Relaxed structures: Ga8TeSe3S4

In Ga8TeSe3S4, one S atom in 8 (site 1 of 4) was replaced by P or Br. All runs used one cell of 32 atoms, in which the atoms and the lattice relaxed.

P substituting for S (site 1 of 4) in Ga8TeSe3S4 (Pm), 1 in 8, relaxed in r2SCAN+D3(BJ):
32
Lattice="-6.4496 -3.7335 -0.0315 6.4496 -3.7335 0.0315 0.0802 3.7335 15.6031" pbc="T T T"
Ga 0.047 -3.734 1.336
Ga 3.3 -1.93 1.389
Ga -3.15 -1.803 1.357
Ga -0.027 0 1.384
S -2.122 -3.734 2.244
S 1.117 -5.606 2.28
S 1.117 -1.861 2.28
P 4.334 -3.734 2.426
Se -1.077 -1.864 5.279
Se 5.372 -1.87 5.311
S 2.158 -3.734 5.439
S 2.158 0 5.442
Ga -2.18 -3.734 6.428
Ga -5.345 -1.866 6.398
Ga 1.104 -1.868 6.429
Ga -2.183 0 6.431
Ga -5.408 -1.866 8.825
Ga -2.143 -3.734 8.857
Ga 1.042 -1.868 8.856
Ga -2.146 0 8.857
Se -1.086 -1.866 10
Se 5.363 -1.867 10.032
Te 2.116 -3.734 10.291
Te 2.117 0 10.289
Se -2.01 0 13.337
Se 4.444 0 13.37
S 1.214 -1.869 13.519
S 1.214 1.869 13.519
Ga 0.161 -3.734 14.535
Ga -3.115 -1.868 14.506
Ga 3.335 -1.866 14.538
Ga 0.163 0 14.504

P substituting for S (site 1 of 4) in Ga8TeSe3S4 (Pm), 1 in 8, relaxed in rVV10:
32
Lattice="-6.5892 -3.8144 -0.0342 6.5892 -3.8144 0.0342 0.0882 3.8144 15.6222" pbc="T T T"
Ga 0.048 -3.814 1.346
Ga 3.375 -1.98 1.408
Ga -3.215 -1.835 1.374
Ga -0.037 0 1.406
S 1.14 -5.727 2.315
S -2.168 -3.814 2.274
S 1.14 -1.902 2.315
P 4.426 -3.814 2.481
Se -1.099 -1.903 5.243
Se 5.49 -1.912 5.277
S 2.212 -3.814 5.418
S 2.21 0 5.416
Ga -2.225 -3.814 6.42
Ga -5.458 -1.907 6.387
Ga 1.131 -1.907 6.421
Ga -2.227 0 6.43
Ga -2.19 -3.814 8.898
Ga -5.519 -1.907 8.864
Ga 1.07 -1.907 8.898
Ga -2.192 0 8.902
Se -1.105 -1.908 10.069
Se 5.484 -1.907 10.103
Te 2.161 -3.814 10.361
Te 2.164 0 10.361
Se -2.045 0 13.287
Se 4.549 0 13.327
S 1.247 -1.908 13.483
S 1.247 1.908 13.483
Ga 0.173 -3.814 14.528
Ga -3.176 -1.907 14.493
Ga 3.413 -1.907 14.527
Ga 0.173 0 14.485

Br substituting for S (site 1 of 4) in Ga8TeSe3S4 (Pm), 1 in 8, relaxed in r2SCAN+D3(BJ):
32
Lattice="-6.4568 -3.7366 -0.0254 6.4568 -3.7366 0.0254 0.0645 3.7366 15.9476" pbc="T T T"
Ga -3.39 -2.202 1.208
Ga 3.067 -1.534 1.233
Ga 0.401 0 1.252
Ga 0.04 -3.737 1.364
Br 4.326 -3.737 2.267
S 1.095 -5.58 2.414
S -2.096 -3.737 2.383
S 1.095 -1.893 2.414
Se -1.073 -1.867 5.482
Se 5.383 -1.87 5.508
S 2.164 -3.737 5.636
S 2.163 0 5.637
Ga -2.18 -3.737 6.636
Ga -5.346 -1.868 6.611
Ga 1.111 -1.869 6.636
Ga -2.181 0 6.641
Ga -5.406 -1.87 9.036
Ga -2.14 -3.737 9.063
Ga 1.05 -1.867 9.062
Ga -2.141 0 9.068
Se -1.079 -1.869 10.21
Se 5.378 -1.867 10.236
Te 2.125 -3.737 10.497
Te 2.129 0 10.496
Se -2.017 0 13.626
Se 4.418 0 13.715
S 1.166 -1.853 13.812
S 1.166 1.853 13.812
Ga 0.164 -3.737 14.811
Ga 3.288 -1.898 14.799
Ga -3.168 -1.838 14.774
Ga 0.129 0 14.857

Br substituting for S (site 1 of 4) in Ga8TeSe3S4 (Pm), 1 in 8, relaxed in rVV10:
32
Lattice="-6.6152 -3.8303 -0.0285 6.6152 -3.8303 0.0285 0.074 3.8303 15.8523" pbc="T T T"
Ga -3.447 -2.203 1.227
Ga 3.168 -1.627 1.255
Ga 0.35 0 1.28
Ga 0.039 -3.83 1.408
Br 4.417 -3.83 2.343
S 1.134 -5.745 2.436
S -2.183 -3.83 2.394
S 1.134 -1.915 2.436
Se -1.091 -1.915 5.385
Se 5.524 -1.915 5.413
S 2.227 -3.83 5.555
S 2.228 0 5.558
Ga -5.468 -1.915 6.538
Ga -2.224 -3.83 6.566
Ga 1.147 -1.915 6.566
Ga -2.224 0 6.568
Ga -2.185 -3.83 9.041
Ga -5.533 -1.917 9.011
Ga 1.082 -1.913 9.04
Ga -2.186 0 9.044
Se -1.098 -1.916 10.215
Se 5.517 -1.914 10.243
Te 2.182 -3.83 10.495
Te 2.187 0 10.497
Se -2.059 0 13.48
Se 4.531 0 13.57
S 1.197 -1.898 13.682
S 1.197 1.898 13.682
Ga -3.245 -1.883 14.64
Ga 0.176 -3.83 14.687
Ga 3.37 -1.947 14.668
Ga 0.137 0 14.75
